Relaxed structures: Sr2RuO4

A uniaxial stress strained Sr2RuO4 along [100]. Positive strain is tensile. The atoms and the rest of the lattice relaxed, so that the only stress is the imposed one.

Sr2RuO4 (I4/mmm), -2% uniaxial strain along [100], spin-polarized, relaxed in PBE (VASP):
{"group": "Immm", "cell": {"a": 3.804, "b": 3.921, "c": 12.962}, "sites": [["O", "2b", 0, 0.5, 0.5], ["O", "2d", 0, 0.5, 0], ["O", "4i", 0, 0, 0.1623], ["Ru", "2a", 0, 0, 0], ["Sr", "4i", 0, 0, 0.352]]}

Sr2RuO4 (I4/mmm), -1% uniaxial strain along [100], spin-polarized, relaxed in PBE (VASP):
{"group": "Immm", "cell": {"a": 3.843, "b": 3.9, "c": 12.943}, "sites": [["O", "2b", 0, 0.5, 0.5], ["O", "2d", 0, 0.5, 0], ["O", "4i", 0, 0, 0.1623], ["Ru", "2a", 0, 0, 0], ["Sr", "4i", 0, 0, 0.3521]]}

Sr2RuO4 (I4/mmm), +1% uniaxial strain along [100], spin-polarized, relaxed in PBE (VASP):
{"group": "Immm", "cell": {"a": 3.865, "b": 3.921, "c": 12.897}, "sites": [["O", "2b", 0, 0.5, 0.5], ["O", "2d", 0, 0.5, 0], ["O", "4i", 0, 0, 0.1624], ["Ru", "2a", 0, 0, 0], ["Sr", "4i", 0, 0, 0.3524]]}

Sr2RuO4 (I4/mmm), +2% uniaxial strain along [100], spin-polarized, relaxed in PBE (VASP):
{"group": "Immm", "cell": {"a": 3.848, "b": 3.959, "c": 12.871}, "sites": [["O", "2b", 0, 0.5, 0.5], ["O", "2d", 0, 0.5, 0], ["O", "4i", 0, 0, 0.1624], ["Ru", "2a", 0, 0, 0], ["Sr", "4i", 0, 0, 0.3526]]}

Sr2RuO4 (I4/mmm), +2% uniaxial strain along [100], other dimensions held, spin-polarized, relaxed in PBE (VASP):
{"group": "Immm", "cell": {"a": 3.882, "b": 3.959, "c": 12.921}, "sites": [["O", "2b", 0, 0.5, 0.5], ["O", "2d", 0, 0.5, 0], ["O", "4i", 0, 0, 0.1621], ["Ru", "2a", 0, 0, 0], ["Sr", "4i", 0, 0, 0.3528]]}
